Relaxed structures: Sr4CaZn

In Sr4CaZn, every Zn atom was replaced by Cu, Cd or Hg. Each began in the structure of Sr4CaZn, and the atoms and the lattice relaxed within its symmetry.

Sr4CaZn (P4/mmm), relaxed in r2SCAN (our DFT code):
{"group": "P4/mmm", "cell": {"a": 4.03, "c": 16.446}, "sites": [["Ca", "1a", 0, 0, 0], ["Sr", "2g", 0, 0, 0.3874], ["Sr", "2h", 0.5, 0.5, 0.1835], ["Zn", "1d", 0.5, 0.5, 0.5]]}

Sr4CaZn (P4/mmm), relaxed in PBEsol (our DFT code):
{"group": "P4/mmm", "cell": {"a": 3.956, "c": 15.94}, "sites": [["Ca", "1a", 0, 0, 0], ["Sr", "2g", 0, 0, 0.3854], ["Sr", "2h", 0.5, 0.5, 0.1834], ["Zn", "1d", 0.5, 0.5, 0.5]]}

Sr4CaZn (P4/mmm), relaxed in rev-vdW-DF2 (VASP):
{"group": "P4/mmm", "cell": {"a": 3.977, "c": 15.988}, "sites": [["Ca", "1a", 0, 0, 0], ["Sr", "2g", 0, 0, 0.3839], ["Sr", "2h", 0.5, 0.5, 0.1827], ["Zn", "1d", 0.5, 0.5, 0.5]]}

Sr4CaZn (P4/mmm), relaxed in r2SCAN+D3(BJ) (our DFT code):
{"group": "P4/mmm", "cell": {"a": 3.998, "c": 16.313}, "sites": [["Ca", "1a", 0, 0, 0], ["Sr", "2g", 0, 0, 0.3871], ["Sr", "2h", 0.5, 0.5, 0.1839], ["Zn", "1d", 0.5, 0.5, 0.5]]}

Sr4CaZn (P4/mmm), relaxed in r2SCAN-L (VASP):
{"group": "P4/mmm", "cell": {"a": 4.013, "c": 16.224}, "sites": [["Ca", "1a", 0, 0, 0], ["Sr", "2g", 0, 0, 0.3853], ["Sr", "2h", 0.5, 0.5, 0.1825], ["Zn", "1d", 0.5, 0.5, 0.5]]}

Sr4CaZn (P4/mmm), relaxed in HSE06 (our DFT code):
{"group": "P4/mmm", "cell": {"a": 4.082, "c": 16.42}, "sites": [["Ca", "1a", 0, 0, 0], ["Sr", "2g", 0, 0, 0.3837], ["Sr", "2h", 0.5, 0.5, 0.1818], ["Zn", "1d", 0.5, 0.5, 0.5]]}

Sr4CaZn (P4/mmm), relaxed in HSEsol (our DFT code):
{"group": "P4/mmm", "cell": {"a": 4.019, "c": 16.234}, "sites": [["Ca", "1a", 0, 0, 0], ["Sr", "2g", 0, 0, 0.3844], ["Sr", "2h", 0.5, 0.5, 0.1825], ["Zn", "1d", 0.5, 0.5, 0.5]]}

Sr4CaCu (P4/mmm), relaxed in PBEsol (our DFT code):
{"group": "P4/mmm", "cell": {"a": 3.902, "c": 15.807}, "sites": [["Ca", "1a", 0, 0, 0], ["Cu", "1d", 0.5, 0.5, 0.5], ["Sr", "2g", 0, 0, 0.3891], ["Sr", "2h", 0.5, 0.5, 0.1863]]}

Sr4CaCu (P4/mmm), relaxed in r2SCAN+D3(BJ) (our DFT code):
{"group": "P4/mmm", "cell": {"a": 3.932, "c": 16.268}, "sites": [["Ca", "1a", 0, 0, 0], ["Cu", "1d", 0.5, 0.5, 0.5], ["Sr", "2g", 0, 0, 0.3907], ["Sr", "2h", 0.5, 0.5, 0.1865]]}

Sr4CaCu (P4/mmm), relaxed in HSE06 (our DFT code):
{"group": "P4/mmm", "cell": {"a": 4.07, "c": 16.113}, "sites": [["Ca", "1a", 0, 0, 0], ["Cu", "1d", 0.5, 0.5, 0.5], ["Sr", "2g", 0, 0, 0.3859], ["Sr", "2h", 0.5, 0.5, 0.1835]]}

Sr4CaCu (P4/mmm), relaxed in HSEsol (our DFT code):
{"group": "P4/mmm", "cell": {"a": 4.002, "c": 15.908}, "sites": [["Ca", "1a", 0, 0, 0], ["Cu", "1d", 0.5, 0.5, 0.5], ["Sr", "2g", 0, 0, 0.3868], ["Sr", "2h", 0.5, 0.5, 0.1844]]}

Sr4CaCd (P4/mmm), relaxed in PBEsol (our DFT code):
{"group": "P4/mmm", "cell": {"a": 4.068, "c": 15.637}, "sites": [["Ca", "1a", 0, 0, 0], ["Cd", "1d", 0.5, 0.5, 0.5], ["Sr", "2g", 0, 0, 0.3793], ["Sr", "2h", 0.5, 0.5, 0.1801]]}

Sr4CaCd (P4/mmm), relaxed in r2SCAN+D3(BJ) (our DFT code):
{"group": "P4/mmm", "cell": {"a": 4.102, "c": 16.099}, "sites": [["Ca", "1a", 0, 0, 0], ["Cd", "1d", 0.5, 0.5, 0.5], ["Sr", "2g", 0, 0, 0.3807], ["Sr", "2h", 0.5, 0.5, 0.1804]]}

Sr4CaCd (P4/mmm), relaxed in HSE06 (our DFT code):
{"group": "P4/mmm", "cell": {"a": 4.193, "c": 15.999}, "sites": [["Ca", "1a", 0, 0, 0], ["Cd", "1d", 0.5, 0.5, 0.5], ["Sr", "2g", 0, 0, 0.3774], ["Sr", "2h", 0.5, 0.5, 0.1777]]}

Sr4CaCd (P4/mmm), relaxed in HSEsol (our DFT code):
{"group": "P4/mmm", "cell": {"a": 4.128, "c": 15.821}, "sites": [["Ca", "1a", 0, 0, 0], ["Cd", "1d", 0.5, 0.5, 0.5], ["Sr", "2g", 0, 0, 0.3784], ["Sr", "2h", 0.5, 0.5, 0.1787]]}

Sr4CaHg (P4/mmm), relaxed in PBEsol (our DFT code):
{"group": "P4/mmm", "cell": {"a": 4.002, "c": 15.95}, "sites": [["Ca", "1a", 0, 0, 0], ["Hg", "1d", 0.5, 0.5, 0.5], ["Sr", "2g", 0, 0, 0.3829], ["Sr", "2h", 0.5, 0.5, 0.1812]]}

Sr4CaHg (P4/mmm), relaxed in rev-vdW-DF2 (VASP):
{"group": "P4/mmm", "cell": {"a": 4.02, "c": 15.994}, "sites": [["Ca", "1a", 0, 0, 0], ["Hg", "1d", 0.5, 0.5, 0.5], ["Sr", "2g", 0, 0, 0.3813], ["Sr", "2h", 0.5, 0.5, 0.1805]]}

Sr4CaHg (P4/mmm), relaxed in r2SCAN+D3(BJ) (our DFT code):
{"group": "P4/mmm", "cell": {"a": 4.037, "c": 16.325}, "sites": [["Ca", "1a", 0, 0, 0], ["Hg", "1d", 0.5, 0.5, 0.5], ["Sr", "2g", 0, 0, 0.3846], ["Sr", "2h", 0.5, 0.5, 0.182]]}

Sr4CaHg (P4/mmm), relaxed in r2SCAN-L (VASP):
{"group": "P4/mmm", "cell": {"a": 4.062, "c": 16.266}, "sites": [["Ca", "1a", 0, 0, 0], ["Hg", "1d", 0.5, 0.5, 0.5], ["Sr", "2g", 0, 0, 0.3813], ["Sr", "2h", 0.5, 0.5, 0.1799]]}

Sr4CaHg (P4/mmm), relaxed in HSE06 (our DFT code):
{"group": "P4/mmm", "cell": {"a": 4.115, "c": 16.38}, "sites": [["Ca", "1a", 0, 0, 0], ["Hg", "1d", 0.5, 0.5, 0.5], ["Sr", "2g", 0, 0, 0.3826], ["Sr", "2h", 0.5, 0.5, 0.1804]]}

Sr4CaHg (P4/mmm), relaxed in HSEsol (our DFT code):
{"group": "P4/mmm", "cell": {"a": 4.049, "c": 16.212}, "sites": [["Ca", "1a", 0, 0, 0], ["Hg", "1d", 0.5, 0.5, 0.5], ["Sr", "2g", 0, 0, 0.3835], ["Sr", "2h", 0.5, 0.5, 0.1812]]}
